Relaxed structures: HfSn3O8

In HfSn3O8, every Hf atom was replaced by Ge or Zr. Each began in the structure of HfSn3O8, and the atoms and the lattice relaxed within its symmetry.

HfSn3O8 (Pmmm), relaxed in r2SCAN:
{"group": "Pmmm", "cell": {"a": 3.201, "b": 6.756, "c": 6.784}, "sites": [["Hf", "1g", 0, 0.5, 0.5], ["O", "2o", 0.5, 0.1941, 0], ["O", "2p", 0.5, 0.3043, 0.5], ["O", "2q", 0, 0, 0.3054], ["O", "2r", 0, 0.5, 0.1932], ["Sn", "1a", 0, 0, 0], ["Sn", "1d", 0.5, 0, 0.5], ["Sn", "1f", 0.5, 0.5, 0]]}

HfSn3O8 (Pmmm), relaxed in r2SCAN+D3(BJ):
{"group": "Pmmm", "cell": {"a": 3.196, "b": 6.739, "c": 6.767}, "sites": [["Hf", "1g", 0, 0.5, 0.5], ["O", "2o", 0.5, 0.1942, 0], ["O", "2p", 0.5, 0.3041, 0.5], ["O", "2q", 0, 0, 0.3053], ["O", "2r", 0, 0.5, 0.1932], ["Sn", "1a", 0, 0, 0], ["Sn", "1d", 0.5, 0, 0.5], ["Sn", "1f", 0.5, 0.5, 0]]}

GeSn3O8 (Pmmm), relaxed in r2SCAN+D3(BJ):
{"group": "Pmmm", "cell": {"a": 3.122, "b": 6.569, "c": 6.636}, "sites": [["Ge", "1g", 0, 0.5, 0.5], ["O", "2m", 0, 0.3052, 0], ["O", "2n", 0, 0.2075, 0.5], ["O", "2s", 0.5, 0, 0.196], ["O", "2t", 0.5, 0.5, 0.3177], ["Sn", "1a", 0, 0, 0], ["Sn", "1d", 0.5, 0, 0.5], ["Sn", "1f", 0.5, 0.5, 0]]}

ZrSn3O8 (Pmmm), relaxed in r2SCAN:
{"group": "Pmmm", "cell": {"a": 3.209, "b": 6.767, "c": 6.802}, "sites": [["O", "2o", 0.5, 0.1939, 0], ["O", "2p", 0.5, 0.3032, 0.5], ["O", "2q", 0, 0, 0.3055], ["O", "2r", 0, 0.5, 0.1919], ["Sn", "1a", 0, 0, 0], ["Sn", "1d", 0.5, 0, 0.5], ["Sn", "1f", 0.5, 0.5, 0], ["Zr", "1g", 0, 0.5, 0.5]]}

ZrSn3O8 (Pmmm), relaxed in PBEsol:
{"group": "Pmmm", "cell": {"a": 3.211, "b": 6.774, "c": 6.81}, "sites": [["O", "2o", 0.5, 0.1937, 0], ["O", "2p", 0.5, 0.3046, 0.5], ["O", "2q", 0, 0, 0.3057], ["O", "2r", 0, 0.5, 0.1927], ["Sn", "1a", 0, 0, 0], ["Sn", "1d", 0.5, 0, 0.5], ["Sn", "1f", 0.5, 0.5, 0], ["Zr", "1g", 0, 0.5, 0.5]]}

ZrSn3O8 (Pmmm), relaxed in r2SCAN+D3(BJ):
{"group": "Pmmm", "cell": {"a": 3.205, "b": 6.748, "c": 6.784}, "sites": [["O", "2o", 0.5, 0.194, 0], ["O", "2p", 0.5, 0.3031, 0.5], ["O", "2q", 0, 0, 0.3054], ["O", "2r", 0, 0.5, 0.1919], ["Sn", "1a", 0, 0, 0], ["Sn", "1d", 0.5, 0, 0.5], ["Sn", "1f", 0.5, 0.5, 0], ["Zr", "1g", 0, 0.5, 0.5]]}

GeSn3O8 (Pmmm), held on the lattice of HfSn3O8, relaxed in r2SCAN:
{"group": "Pmmm", "cell": {"a": 3.201, "b": 6.756, "c": 6.784}, "sites": [["Ge", "1g", 0, 0.5, 0.5], ["O", "2o", 0.5, 0.1939, 0], ["O", "2p", 0.5, 0.3191, 0.5], ["O", "2q", 0, 0, 0.3067], ["O", "2r", 0, 0.5, 0.2045], ["Sn", "1a", 0, 0, 0], ["Sn", "1d", 0.5, 0, 0.5], ["Sn", "1f", 0.5, 0.5, 0]]}

GeSn3O8 (Pmmm), held on the lattice of HfSn3O8, relaxed in PBEsol:
{"group": "Pmmm", "cell": {"a": 3.204, "b": 6.765, "c": 6.794}, "sites": [["Ge", "1g", 0, 0.5, 0.5], ["O", "2o", 0.5, 0.1936, 0], ["O", "2p", 0.5, 0.3194, 0.5], ["O", "2q", 0, 0, 0.3069], ["O", "2r", 0, 0.5, 0.2041], ["Sn", "1a", 0, 0, 0], ["Sn", "1d", 0.5, 0, 0.5], ["Sn", "1f", 0.5, 0.5, 0]]}

GeSn3O8 (Pmmm), held on the lattice of HfSn3O8, relaxed in r2SCAN+D3(BJ):
{"group": "Pmmm", "cell": {"a": 3.196, "b": 6.739, "c": 6.767}, "sites": [["Ge", "1g", 0, 0.5, 0.5], ["O", "2o", 0.5, 0.1941, 0], ["O", "2p", 0.5, 0.319, 0.5], ["O", "2q", 0, 0, 0.3065], ["O", "2r", 0, 0.5, 0.2049], ["Sn", "1a", 0, 0, 0], ["Sn", "1d", 0.5, 0, 0.5], ["Sn", "1f", 0.5, 0.5, 0]]}
